Crystal record: Al2Sn4O11 (P-1)

This crystal was modelled from Al2Si4O11 (P-1) by replacing Si by Sn.

Method
VASP relaxed the cell in r2SCAN+D3(BJ), with PBE PAW potentials (O, Al, Sn_d), a 520 eV cutoff, Gaussian smearing of 0.02 eV. That geometry also served for the hybrid HSE06+D3(BJ) (VASP). A copy was also relaxed with rev-vdW-DF2 (VASP).

Computing times, on virtual CPUs of a shared AMD EPYC server
Method | k-points | One run
r2SCAN+D3(BJ) (VASP) | 5×5×2 | not given
r2SCAN+D3(BJ) (GPAW) | 5×5×2 | 33 min on 8 CPUs
rev-vdW-DF2 (VASP) | 5×5×2 | not given
mBJ (VASP) | 5×5×2 | not given
HSE06+D3(BJ) (VASP) | 3×3×1 | not given
HSEsol (VASP) | 3×3×1 | not given
One run is the wall time to compute the 17-atom cell from scratch, at fixed geometry with those k-points, plus any analysis of its bands, orbitals and charges, which differs between methods.

An atom moved by 1.7 Å as the cell relaxed, so its bonds may not be those that it was built with. The cell's proportions changed by 55% as it relaxed.

Structure
data_Al2Sn4O11
_symmetry_space_group_name_H-M 'P-1'
_symmetry_Int_Tables_number 2
_cell_length_a 5.259
_cell_length_b 5.261
_cell_length_c 7.988
_cell_angle_alpha 83.76
_cell_angle_beta 88.21
_cell_angle_gamma 73.21
loop_
_atom_site_label
_atom_site_fract_x
_atom_site_fract_y
_atom_site_fract_z
O1 0 0 0
O2 0.2803 0.5187 0.581
O3 0.6678 0.5658 0.0825
O4 0.2439 0.0613 0.5279
O5 0.2118 0.6044 0.2289
O6 0.5481 0.0891 0.1684
Al1 0.314 0.735 0.0151
Sn1 0.1762 0.2549 0.7518
Sn2 0.4487 0.2853 0.3833

Properties
Band gap (eV): r2SCAN+D3(BJ) gives 2.31, HSE06+D3(BJ) gives 3.38, rev-vdW-DF2 gives 1.48
Formation energy (eV/atom): r2SCAN+D3(BJ) gives −2.160, rev-vdW-DF2 gives −2.064
Volume per atom (Å³): r2SCAN+D3(BJ) gives 12.37, rev-vdW-DF2 gives 12.72
Harmonic-mean electron mass (m_e): r2SCAN+D3(BJ) gives 0.295, rev-vdW-DF2 gives 0.260

In r2SCAN+D3(BJ) the gap is nearly direct; the valence edge is mainly O p; the conduction edge is mainly Sn s and O s.